Crystal record: Ta5Sb2AsP (Cm)

Ta5Sb2AsP was modelled from Ta5Sb2P2 (Cm; itself made from Ta5Sb4 by substitution) by replacing 50% of the P by As in an ordered pattern.

Method
Structure relaxed by PBE in the program VASP. Relaxed separately: the machine-learned potential PET-MAD-S 1.6.

Computing times, on virtual CPUs of a shared server
Method | k-points | One run
PBE (VASP) | 9×9×9 | 2.8 min on 6 CPUs
r2SCAN (VASP) | 9×9×9 | 4 min on 12 CPUs
PET-MAD-S 1.6 | n/a | under 1 s on 1 CPU
One run is the wall time to compute the 9-atom cell from scratch, at fixed geometry with those k-points, plus any analysis of its bands, orbitals and charges, which differs between methods.

The density of states is a broadened average over interpolated bands, and can be 20% or more from the value at the Fermi level itself. The formation energy's elemental references include orthorhombic P.

Structure
The crystal is monoclinic (Cm). Its primitive cell in extended XYZ format, in Å:
9
Lattice="0 -3.4638 0 -7.1039 1.7319 0.0329 0.0333 1.7319 -7.181" pbc="T T T"
As -1.695 0 -2.397
P -2.297 1.732 -5.654
Sb -4.633 -1.732 -1.776
Sb -5.335 0 -4.624
Ta -2.263 -1.732 -0.372
Ta -6.797 0 -2.245
Ta -0.572 0 -4.848
Ta -4.692 1.732 -6.698
Ta -7.068 0 -7.127

Properties
Property | Method and value
Formation energy (eV/atom) | PBE gives −0.373, PET-MAD-S 1.6 gives −0.426
Volume per atom (Å³) | PBE gives 19.63, PET-MAD-S 1.6 gives 19.51
Bulk modulus (GPa) | PET-MAD-S 1.6 gives 119
Density of states within 0.4 eV of E_F (states/eV per atom) | PBE gives 0.39

It has no band gap in PBE, and the states at the Fermi level are mainly Ta d.

Stability
At 0 K, PET-MAD-S 1.6 finds no imaginary vibration in a supercell of 36 atoms.